Relaxed structures: CsInW2O8

Biaxial strain was applied to CsInW2O8 in the (10-10) plane. Positive strain is tensile. The atoms and the rest of the lattice relaxed, so that the only stress is the imposed one.

CsInW2O8 (P-3m1), relaxed in WC (SIESTA):
{"group": "P-3m1", "cell": {"a": 5.923, "c": 8.08}, "sites": [["Cs", "1a", 0, 0, 0], ["In", "1b", 0, 0, 0.5], ["O", "2d", "1/3", "2/3", 0.0554], ["O", "6i", 0.166, 0.3321, 0.3391], ["W", "2d", "1/3", "2/3", 0.2722]]}

CsInW2O8 (P-3m1), -1% biaxial strain in the (10-10) plane, relaxed in r2SCAN (our DFT code):
{"group": "C2/m", "cell": {"a": 10.284, "b": 5.841, "c": 8.04, "beta": 90.15}, "sites": [["Cs", "2a", 0, 0, 0], ["In", "2c", 0, 0, 0.5], ["O", "4i", 0.1647, 0, 0.6614], ["O", "4i", 0.1663, 0.5, 0.0565], ["O", "8j", 0.0863, 0.2493, 0.3426], ["W", "4i", 0.1691, 0.5, 0.2727]]}

CsInW2O8 (P-3m1), -1% biaxial strain in the (10-10) plane, relaxed in PBEsol (our DFT code):
{"group": "C2/m", "cell": {"a": 10.276, "b": 5.836, "c": 8.001, "beta": 90.22}, "sites": [["Cs", "2a", 0, 0, 0], ["In", "2c", 0, 0, 0.5], ["O", "4i", 0.1641, 0, 0.6634], ["O", "4i", 0.1658, 0.5, 0.0537], ["O", "8j", 0.0862, 0.2484, 0.3411], ["W", "4i", 0.169, 0.5, 0.2713]]}

CsInW2O8 (P-3m1), -1% biaxial strain in the (10-10) plane, relaxed in WC (SIESTA):
{"group": "C2/m", "cell": {"a": 10.327, "b": 5.864, "c": 7.999, "beta": 90.26}, "sites": [["Cs", "2a", 0, 0, 0], ["In", "2c", 0, 0, 0.5], ["O", "4i", 0.1637, 0, 0.6658], ["O", "4i", 0.1656, 0.5, 0.0507], ["O", "8j", 0.0861, 0.2479, 0.3391], ["W", "4i", 0.169, 0.5, 0.2696]]}

CsInW2O8 (P-3m1), -2% biaxial strain in the (10-10) plane, relaxed in r2SCAN (our DFT code):
{"group": "C2/m", "cell": {"a": 10.35, "b": 5.782, "c": 7.959, "beta": 90.28}, "sites": [["Cs", "2a", 0, 0, 0], ["In", "2c", 0, 0, 0.5], ["O", "4i", 0.1632, 0, 0.6645], ["O", "4i", 0.1666, 0.5, 0.0517], ["O", "8j", 0.0885, 0.2482, 0.3417], ["W", "4i", 0.1711, 0.5, 0.27]]}

CsInW2O8 (P-3m1), -2% biaxial strain in the (10-10) plane, relaxed in PBEsol (our DFT code):
{"group": "C2/m", "cell": {"a": 10.342, "b": 5.777, "c": 7.921, "beta": 90.39}, "sites": [["Cs", "2a", 0, 0, 0], ["In", "2c", 0, 0, 0.5], ["O", "4i", 0.1626, 0, 0.6667], ["O", "4i", 0.1658, 0.5, 0.0489], ["O", "8j", 0.0884, 0.2474, 0.3403], ["W", "4i", 0.171, 0.5, 0.2686]]}

CsInW2O8 (P-3m1), -2% biaxial strain in the (10-10) plane, relaxed in WC (SIESTA):
{"group": "C2/m", "cell": {"a": 10.395, "b": 5.805, "c": 7.919, "beta": 90.5}, "sites": [["Cs", "2a", 0, 0, 0], ["In", "2c", 0, 0, 0.5], ["O", "4i", 0.1618, 0, 0.6698], ["O", "4i", 0.165, 0.5, 0.0459], ["O", "8j", 0.0887, 0.2468, 0.3388], ["W", "4i", 0.1711, 0.5, 0.2671]]}

CsInW2O8 (P-3m1), -3% biaxial strain in the (10-10) plane, relaxed in r2SCAN (our DFT code):
{"group": "C2/m", "cell": {"a": 10.419, "b": 5.723, "c": 7.878, "beta": 90.4}, "sites": [["Cs", "2a", 0, 0, 0], ["In", "2c", 0, 0, 0.5], ["O", "4i", 0.1617, 0, 0.6677], ["O", "4i", 0.1669, 0.5, 0.047], ["O", "8j", 0.0908, 0.2472, 0.3411], ["W", "4i", 0.1733, 0.5, 0.2675]]}

CsInW2O8 (P-3m1), -3% biaxial strain in the (10-10) plane, relaxed in PBEsol (our DFT code):
{"group": "C2/m", "cell": {"a": 10.411, "b": 5.718, "c": 7.84, "beta": 90.55}, "sites": [["Cs", "2a", 0, 0, 0], ["In", "2c", 0, 0, 0.5], ["O", "4i", 0.1609, 0, 0.67], ["O", "4i", 0.1658, 0.5, 0.0441], ["O", "8j", 0.0908, 0.2463, 0.3398], ["W", "4i", 0.1732, 0.5, 0.2661]]}

CsInW2O8 (P-3m1), -3% biaxial strain in the (10-10) plane, relaxed in WC (SIESTA):
{"group": "C2/m", "cell": {"a": 10.464, "b": 5.746, "c": 7.838, "beta": 90.63}, "sites": [["Cs", "2a", 0, 0, 0], ["In", "2c", 0, 0, 0.5], ["O", "4i", 0.1605, 0, 0.6724], ["O", "4i", 0.1656, 0.5, 0.0411], ["O", "8j", 0.0908, 0.2458, 0.3379], ["W", "4i", 0.1732, 0.5, 0.2645]]}

CsInW2O8 (P-3m1), -3% biaxial strain in the (10-10) plane, other dimensions held, relaxed in r2SCAN (our DFT code):
{"group": "C2/m", "cell": {"a": 10.218, "b": 5.723, "c": 7.878, "beta": 90.0}, "sites": [["Cs", "2a", 0, 0, 0], ["In", "2c", 0, 0, 0.5], ["O", "4i", 0.1622, 0, 0.6678], ["O", "4i", 0.1681, 0.5, 0.0427], ["O", "8j", 0.0878, 0.2469, 0.3371], ["W", "4i", 0.1714, 0.5, 0.2635]]}

CsInW2O8 (P-3m1), -3% biaxial strain in the (10-10) plane, other dimensions held, relaxed in PBEsol (our DFT code):
{"group": "C2/m", "cell": {"a": 10.21, "b": 5.718, "c": 7.84, "beta": 90.0}, "sites": [["Cs", "2a", 0, 0, 0], ["In", "2c", 0, 0, 0.5], ["O", "4i", 0.1616, 0, 0.6695], ["O", "4i", 0.1681, 0.5, 0.0397], ["O", "8j", 0.0875, 0.246, 0.3353], ["W", "4i", 0.1714, 0.5, 0.2619]]}

CsInW2O8 (P-3m1), -3% biaxial strain in the (10-10) plane, other dimensions held, relaxed in WC (SIESTA):
{"group": "C2/m", "cell": {"a": 10.259, "b": 5.746, "c": 7.838, "beta": 90.0}, "sites": [["Cs", "2a", 0, 0, 0], ["In", "2c", 0, 0, 0.5], ["O", "4i", 0.1612, 0, 0.6716], ["O", "4i", 0.1682, 0.5, 0.0366], ["O", "8j", 0.0875, 0.2455, 0.3333], ["W", "4i", 0.1715, 0.5, 0.2603]]}
